Relaxed structures: Ti2Pt2S3Se5

One point defect at a time was put into Ti2Pt2S3Se5: S vacancy (site 1 of 3); S vacancy (site 2 of 3); Pt vacancy (site 2 of 2). The perfect cell has 24 atoms. Its lattice was held, and the atoms relaxed.

Ti2Pt2S3Se5 (Pm), relaxed in r2SCAN+D3(BJ):
{"group": "Pm", "cell": {"a": 6.187, "b": 3.574, "c": 11.311, "beta": 90.02}, "sites": [["Pt", "1a", 0.5002, 0, 0.5088], ["Pt", "1b", 0.0004, 0.5, 0.51], ["S", "1a", 0.1684, 0, 0.6188], ["S", "1b", 0.3339, 0.5, 0.8754], ["S", "1b", 0.6656, 0.5, 0.618], ["Se", "1a", 0.1654, 0, 0.1266], ["Se", "1a", 0.8324, 0, 0.8595], ["Se", "1a", 0.8346, 0, 0.3889], ["Se", "1b", 0.3327, 0.5, 0.3885], ["Se", "1b", 0.6684, 0.5, 0.125], ["Ti", "1a", 0.4947, 0, 0.9899], ["Ti", "1b", 0.0032, 0.5, 0.9908]]}

A neutral S vacancy (site 1 of 3) in Ti2Pt2S3Se5 (Pm), 24-atom cell, relaxed in r2SCAN+D3(BJ) (doubtful: the cell, or its vacuum, may be too small for this result):
23
Lattice="-6.1866 3.5738 0.0014 6.1866 3.5738 -0.0014 0.0023 -3.5738 -11.3107" pbc="T T T"
Ti -0.057 3.574 -11.144
S 4.097 0 -9.871
Se 1.06 -1.774 -9.702
Se 1.06 1.774 -9.702
S 2.08 0 -6.979
S -1.057 1.788 -6.997
S 5.13 1.786 -6.998
S 2.078 3.574 -6.976
Pt -0.005 0 -5.781
Pt -0.008 3.574 -5.764
Pt -3.096 1.789 -5.732
Pt 3.091 1.785 -5.734
Se -2.039 0 -4.385
Se -5.18 1.799 -4.397
Se 1.007 1.775 -4.399
Se -2.054 3.574 -4.373
Se 2.077 3.574 -1.753
Se -1.048 1.855 -1.274
Se -1.048 5.293 -1.274
Se -4.058 3.574 -1.248
Ti 2.965 2.049 -0.016
Ti 0.315 3.574 -0.011
Ti 2.965 5.099 -0.016

A neutral S vacancy (site 1 of 3) in Ti2Pt2S3Se5 (Pm), 24-atom cell, relaxed in rVV10 (doubtful: the cell, or its vacuum, may be too small for this result):
23
Lattice="-6.3023 3.6402 0.0017 6.3023 3.6402 -0.0017 0.0028 -3.6402 -11.2286" pbc="T T T"
Ti 0.312 0 -11.217
Ti 6.211 0 -11.064
S 4.17 0 -9.779
Se 1.087 -1.813 -9.607
Se 1.087 1.813 -9.607
S 2.117 0 -6.962
S -1.078 1.817 -6.984
S 5.224 1.824 -6.986
S 2.121 3.64 -6.964
Pt -0.005 0 -5.743
Pt -3.153 1.822 -5.695
Pt 3.149 1.818 -5.696
Pt -0.009 3.64 -5.731
Se -2.077 0 -4.317
Se -5.276 1.831 -4.331
Se 1.026 1.81 -4.333
Se -2.091 3.64 -4.304
Se 2.115 3.64 -1.731
Se -1.064 1.893 -1.298
Se -4.132 3.64 -1.262
Se -1.064 5.387 -1.298
Ti 3.035 2.071 -0.01
Ti 3.035 5.209 -0.01

A neutral S vacancy (site 2 of 3) in Ti2Pt2S3Se5 (Pm), 24-atom cell, relaxed in r2SCAN+D3(BJ):
23
Lattice="-6.1866 3.5738 0.0014 6.1866 3.5738 -0.0014 0.0023 -3.5738 -11.3107" pbc="T T T"
Ti -0.04 0.015 -11.209
Ti -3.094 1.787 -11.239
Ti 3.14 1.787 -11.218
Ti -0.04 3.559 -11.209
S -2.086 0.009 -9.919
S 4.101 -0.009 -9.921
Se 1.042 -1.787 -9.751
Se 1.004 1.787 -9.721
S 2.081 -0.01 -6.972
S 5.174 1.787 -6.98
S 2.081 3.584 -6.972
Pt 0.031 -0.027 -5.717
Pt -3.101 1.787 -5.709
Pt 3.11 1.787 -5.746
Pt 0.031 3.601 -5.717
Se -2.033 0.015 -4.405
Se 1.024 1.787 -4.41
Se -2.033 3.559 -4.405
Se -5.137 1.787 -4.316
Se -1.013 5.361 -1.47
Se -1.048 1.787 -1.439
Se -4.155 3.565 -1.438
Se 2.032 3.583 -1.44

A neutral S vacancy (site 2 of 3) in Ti2Pt2S3Se5 (Pm), 24-atom cell, relaxed in rVV10:
23
Lattice="-6.3023 3.6402 0.0017 6.3023 3.6402 -0.0017 0.0028 -3.6402 -11.2286" pbc="T T T"
Ti -3.087 1.82 -11.151
Ti -0.056 -0.018 -11.12
Ti 6.246 0.018 -11.121
Ti 3.132 1.82 -11.136
S -2.126 0.016 -9.835
S 4.176 -0.016 -9.836
Se 1.052 -1.82 -9.654
Se 1.044 1.82 -9.623
S 2.121 -0.014 -6.955
S 5.277 1.82 -6.965
S 2.121 3.654 -6.955
Pt 0.035 -0.03 -5.678
Pt -3.158 1.82 -5.671
Pt 3.17 1.82 -5.712
Pt 0.035 3.67 -5.678
Se -2.068 0.015 -4.342
Se 1.045 1.82 -4.348
Se -2.068 3.625 -4.342
Se -5.229 1.82 -4.221
Se -1.045 1.82 -1.464
Se -4.236 3.619 -1.462
Se 2.066 3.661 -1.463
Se -1.044 5.46 -1.493

A neutral Pt vacancy (site 2 of 2) in Ti2Pt2S3Se5 (Pm), 24-atom cell, relaxed in r2SCAN+D3(BJ):
23
Lattice="-6.1866 3.5738 0.0014 6.1866 3.5738 -0.0014 0.0023 -3.5738 -11.3107" pbc="T T T"
Ti -0.022 0.013 -11.2
Ti -3.103 1.787 -11.202
Ti -0.022 3.561 -11.2
Ti 3.173 1.787 -11.149
S -2.06 -0.001 -9.879
S 4.126 0.001 -9.88
Se 1.049 -1.787 -9.686
Se 1.022 1.787 -9.725
S -0.48 1.787 -7.268
S 5.181 1.787 -7.031
S 2.298 -0.282 -6.617
S -3.888 0.282 -6.616
Pt 0.016 -0.003 -5.778
Pt 3.1 1.787 -5.8
Pt 0.016 3.577 -5.778
Se -2.314 0.31 -4.832
Se -2.314 3.263 -4.832
Se 1.03 1.787 -4.391
Se 0.472 5.361 -4.117
Se -1.046 1.787 -1.448
Se -4.134 3.573 -1.395
Se 2.052 3.575 -1.396
Se -1.027 5.361 -1.381

A neutral Pt vacancy (site 2 of 2) in Ti2Pt2S3Se5 (Pm), 24-atom cell, relaxed in rVV10:
23
Lattice="-6.3023 3.6402 0.0017 6.3023 3.6402 -0.0017 0.0028 -3.6402 -11.2286" pbc="T T T"
Ti -3.043 -1.82 -11.061
Ti 3.095 -1.82 -11.138
Ti -0.057 0.023 -11.117
Ti -0.057 3.617 -11.117
S -2.122 0 -9.795
S 4.18 0 -9.797
Se 1.057 -1.82 -9.595
Se 1.008 1.82 -9.617
S -0.507 1.82 -7.229
S 5.296 1.82 -7.009
S 2.347 -0.273 -6.615
S -3.955 0.273 -6.613
Pt 0.047 -0.001 -5.735
Pt 3.185 1.82 -5.75
Pt 0.047 3.641 -5.735
Se -2.32 0.31 -4.737
Se -2.32 3.33 -4.737
Se 1.08 1.82 -4.31
Se 0.551 5.46 -4.063
Se -1.092 1.82 -1.481
Se -4.236 3.635 -1.413
Se 2.066 3.646 -1.415
Se -1.059 5.46 -1.414
